Crystal record: Ga4B3P7 (R3m)

Ga4B3P7 was built from Ga4B3As7 (R3m; itself made from GaAs by substitution) by replacing As by P.

Our DFT code relaxed the cell in r2SCAN, with our DFT code's soft PAW datasets, plane waves to 500 eV, Gaussian smearing of 0.1 eV. That geometry also served for the hybrid HSE06 (our DFT code).

Computing times, on virtual CPUs of a shared AMD EPYC server
Method | k-points | One run
r2SCAN (our DFT code) | 7×7×7 | 2.7 min on 1 CPU
MS1 (VASP) | 7×7×7 | not given
r2SCAN+D3(BJ)-ATM (our DFT code) | 7×7×7 | 83 s on 1 CPU
B3PW91 (VASP) | 4×4×4 | not given
HSE06 (our DFT code) | 7×7×7 | 68 s on 12 CPUs
One run is the wall time to compute the 14-atom cell from scratch, at fixed geometry with those k-points, plus any analysis of its bands, orbitals and charges, which differs between methods.

The formation energy's elemental references include orthorhombic P. For the thermal conductivity, force constants were fitted to randomly displaced supercells, with k-meshes of their own, for the phonons' Boltzmann equation with three-phonon, four-phonon and isotope scattering. The crystal is perfect, ordered and at its 0 K volume, and conduction and scattering by electrons are left out. With r2SCAN or PBEsol, half of about 90 measured crystals came within a fifth and nine in ten within a factor of 2, not counting the softest and most anharmonic, for which no value is given. A random alloy can conduct several times less than an ordered one, and tens of times less if its masses differ widely. A learned potential lacks long-range dipole forces, and is typically 10 to 25% from DFT.

The crystal is trigonal (R3m). Its primitive cell in extended XYZ format, in Å:
14
Lattice="-3.5815 0 0 1.7907 -3.1017 0 1.7907 1.0339 20.7831" pbc="T T T"
B 1.791 -1.034 14.707
B 0 0 8.864
B 0 -2.068 3.02
Ga 0 0 0.13
Ga 0 0 17.663
Ga 0 -2.068 11.816
Ga -1.791 -1.034 5.973
P 0 -2.068 18.592
P 0 0 15.319
P 1.791 -1.034 12.744
P 0 -2.068 9.476
P 0 0 6.901
P -1.791 -1.034 3.632
P 0 -2.068 1.057

Band gap (eV): r2SCAN gives 0.87, HSE06 gives 1.34
Formation energy (eV/atom): r2SCAN gives −0.245
Volume per atom (Å³): r2SCAN gives 16.49
Mean lattice thermal conductivity at 300 K (W/(m K)): r2SCAN gives 33.0

In r2SCAN the gap is indirect; the valence edge is mainly P p. The hybrid B3PW91 in the program VASP disagrees on the band gap, giving 1.88 eV. PBEsol in our DFT code disagrees on the band gap, giving 0.46 eV.

At 0 K, r2SCAN finds no imaginary vibration at the zone centre.